Relaxed structures: GaAl4AsSb4

Hydrostatic pressure was applied to GaAl4AsSb4. The atoms and the lattice relaxed at each pressure.

GaAl4AsSb4 (Imm2), relaxed in r2SCAN (VASP):
{"group": "Imm2", "cell": {"a": 4.305, "b": 21.507, "c": 6.062}, "sites": [["Al", "4d", 0, 0.0922, 0.0078], ["Al", "4d", 0, 0.2999, 0.0053], ["As", "2a", 0, 0, 0.251], ["Ga", "2b", 0, 0.5, 0.9765], ["Sb", "4d", 0, 0.1967, 0.249], ["Sb", "4d", 0, 0.4033, 0.2491]]}

GaAl4AsSb4 (Imm2), relaxed in PBEsol (VASP):
{"group": "Imm2", "cell": {"a": 4.296, "b": 21.464, "c": 6.047}, "sites": [["Al", "4d", 0, 0.0921, 0.9925], ["Al", "4d", 0, 0.2999, 0.9944], ["As", "2a", 0, 0, 0.7473], ["Ga", "2b", 0, 0.5, 0.0239], ["Sb", "4d", 0, 0.1965, 0.7512], ["Sb", "4d", 0, 0.4034, 0.7513]]}

GaAl4AsSb4 (Imm2), at 1 GPa, relaxed in r2SCAN (VASP):
{"group": "Imm2", "cell": {"a": 4.281, "b": 21.392, "c": 6.028}, "sites": [["Al", "4d", 0, 0.0922, 0.9922], ["Al", "4d", 0, 0.2999, 0.9944], ["As", "2a", 0, 0, 0.7486], ["Ga", "2b", 0, 0.5, 0.024], ["Sb", "4d", 0, 0.1966, 0.7511], ["Sb", "4d", 0, 0.4033, 0.751]]}

GaAl4AsSb4 (Imm2), at 1 GPa, relaxed in PBEsol (VASP):
{"group": "Imm2", "cell": {"a": 4.271, "b": 21.345, "c": 6.012}, "sites": [["Al", "4d", 0, 0.092, 0.9925], ["Al", "4d", 0, 0.2998, 0.9941], ["As", "2a", 0, 0, 0.7468], ["Ga", "2b", 0, 0.5, 0.0242], ["Sb", "4d", 0, 0.1964, 0.7514], ["Sb", "4d", 0, 0.4035, 0.7514]]}

GaAl4AsSb4 (Imm2), at 2 GPa, relaxed in r2SCAN (VASP):
{"group": "Imm2", "cell": {"a": 4.258, "b": 21.285, "c": 5.997}, "sites": [["Al", "4d", 0, 0.0921, 0.9922], ["Al", "4d", 0, 0.2998, 0.9942], ["As", "2a", 0, 0, 0.7481], ["Ga", "2b", 0, 0.5, 0.0243], ["Sb", "4d", 0, 0.1965, 0.7513], ["Sb", "4d", 0, 0.4034, 0.7511]]}

GaAl4AsSb4 (Imm2), at 2 GPa, relaxed in PBEsol (VASP):
{"group": "Imm2", "cell": {"a": 4.248, "b": 21.235, "c": 5.98}, "sites": [["Al", "4d", 0, 0.0919, 0.0074], ["Al", "4d", 0, 0.2997, 0.0061], ["As", "2a", 0, 0, 0.2537], ["Ga", "2b", 0, 0.5, 0.9755], ["Sb", "4d", 0, 0.1963, 0.2485], ["Sb", "4d", 0, 0.4035, 0.2484]]}

GaAl4AsSb4 (Imm2), at 3 GPa, relaxed in r2SCAN (VASP):
{"group": "Imm2", "cell": {"a": 4.237, "b": 21.185, "c": 5.968}, "sites": [["Al", "4d", 0, 0.092, 0.0078], ["Al", "4d", 0, 0.2998, 0.006], ["As", "2a", 0, 0, 0.2523], ["Ga", "2b", 0, 0.5, 0.9754], ["Sb", "4d", 0, 0.1965, 0.2486], ["Sb", "4d", 0, 0.4034, 0.2488]]}

GaAl4AsSb4 (Imm2), at 3 GPa, relaxed in PBEsol (VASP):
{"group": "Imm2", "cell": {"a": 4.226, "b": 21.133, "c": 5.95}, "sites": [["Al", "4d", 0, 0.0918, 0.9926], ["Al", "4d", 0, 0.2997, 0.9937], ["As", "2a", 0, 0, 0.7458], ["Ga", "2b", 0, 0.5, 0.0248], ["Sb", "4d", 0, 0.1962, 0.7517], ["Sb", "4d", 0, 0.4035, 0.7517]]}

GaAl4AsSb4 (Imm2), at 4 GPa, relaxed in r2SCAN (VASP):
{"group": "Imm2", "cell": {"a": 4.217, "b": 21.091, "c": 5.941}, "sites": [["Al", "4d", 0, 0.0919, 0.9922], ["Al", "4d", 0, 0.2998, 0.9939], ["As", "2a", 0, 0, 0.7473], ["Ga", "2b", 0, 0.5, 0.0249], ["Sb", "4d", 0, 0.1964, 0.7515], ["Sb", "4d", 0, 0.4034, 0.7513]]}

GaAl4AsSb4 (Imm2), at 4 GPa, relaxed in PBEsol (VASP):
{"group": "Imm2", "cell": {"a": 4.206, "b": 21.036, "c": 5.921}, "sites": [["Al", "4d", 0, 0.0917, 0.0074], ["Al", "4d", 0, 0.2996, 0.0065], ["As", "2a", 0, 0, 0.2546], ["Ga", "2b", 0, 0.5, 0.9749], ["Sb", "4d", 0, 0.1961, 0.2482], ["Sb", "4d", 0, 0.4035, 0.2482]]}
